Cu4AlSi (P-6m2)

Cu4AlSi was derived from Ni4InSi (P-6m2; itself made from Ni2In by substitution) by replacing In by Al, then replacing Ni by Cu.

How was it computed?
PBE: plane-wave DFT (GPAW), gave the structure
SevenNet-0: machine-learned potential, relaxed for itself
PBEsol: plane-wave DFT (VASP), relaxed for itself

Computing times, on virtual CPUs of a shared server
Method | k-points | One run
PBE (GPAW) | 10×10×7 | 73 s on 2 CPUs
PBEsol (VASP) | 10×10×7 | not given
r2SCAN+rVV10 (VASP) | 10×10×7 | not given
SevenNet-0 | n/a | under 1 s on 1 CPU
One run is the wall time to compute the 6-atom cell from scratch, at fixed geometry with those k-points, plus any analysis of its bands, orbitals and charges, which differs between methods.

A machine-learned potential finds that this structure, once disturbed, distorts and gains at least 71 meV per atom. The density of states is a broadened average over interpolated bands, and can be 20% or more from the value at the Fermi level itself.

Where are the atoms?
The crystal is hexagonal (P-6m2). Its primitive cell in fractional coordinates:
a, b, c = 4.151, 4.151, 5.161 Å; α, β, γ = 90°, 90°, 120°
Si 0.3333 0.6667 0.5
Cu 0 0 0.2481
Cu 0 0 0.7519
Cu 0.6667 0.3333 0.5
Cu 0.3333 0.6667 0
Al 0.6667 0.3333 0

What does the calculation predict?
Formation energy (eV/atom): PBE gives −0.031, SevenNet-0 gives −0.092, PBEsol gives −0.064
Volume per atom (Å³): PBE gives 12.84, SevenNet-0 gives 12.52, PBEsol gives 12.23
Bulk modulus (GPa): SevenNet-0 gives 130
Density of states at E_F (states/eV per atom): PBE gives 0.28, PBEsol gives 0.28

It has no band gap in PBE.

What is known of its stability?
At 0 K, SevenNet-0 finds it unstable, with imaginary vibration at the zone centre (down to 41i cm⁻¹).